Crystal record: Au10SbAs (R32)

This crystal was derived from Au5Sb (R32; itself made from Au5Sn by substitution) by replacing 50% of the Sb by As in an ordered pattern. Its cell repeats the parent's along one axis only, so it is a superlattice, whose gap and energy can be far from those of a well-mixed alloy.

We optimised the atoms and lattice with plane-wave PBEsol in Quantum ESPRESSO, keeping the symmetry. We then ran LAK (VASP) on the result. For comparison we relaxed it with the machine-learned potential PET-OMAD-S.

Computing times, on virtual CPUs of a shared server
Method | k-points | One run
PBEsol (Quantum ESPRESSO) | 6×6×6 | 3 min on 6 CPUs
LAK (VASP) | 6×6×6 | not given
PET-OMAD-S | n/a | under 1 s on 1 CPU
One run is the wall time to compute the 12-atom cell from scratch, at fixed geometry with those k-points, plus any analysis of its bands, orbitals and charges, which differs between methods.

The density of states is a broadened average over interpolated bands, and can be 20% or more from the value at the Fermi level itself.

data_Au10SbAs
_symmetry_space_group_name_H-M 'R32'
_symmetry_Int_Tables_number 155
_cell_length_a 5.097
_cell_length_b 5.097
_cell_length_c 28.25
_cell_angle_alpha 90
_cell_angle_beta 90
_cell_angle_gamma 120
loop_
_atom_site_label
_atom_site_fract_x
_atom_site_fract_y
_atom_site_fract_z
As1 0 0 0
Sb1 0 0 0.5
Au1 0 0 0.3346
Au2 0 0 0.1659
Au3 0.3349 0.007 0.0818

At 0 K, PET-OMAD-S finds a vibration that is very soft or unstable. In PBEsol it is unstable against its elements.

Method | Formation energy (eV/atom) | Volume per atom (Å³) | Density of states within 0.4 eV of E_F (states/eV per atom)
PBEsol | 0.058 | 17.65 | 0.33
PET-OMAD-S | 0.069 | 17.62 | n/a
LAK | n/a | n/a | 0.29

It has no band gap in PBEsol.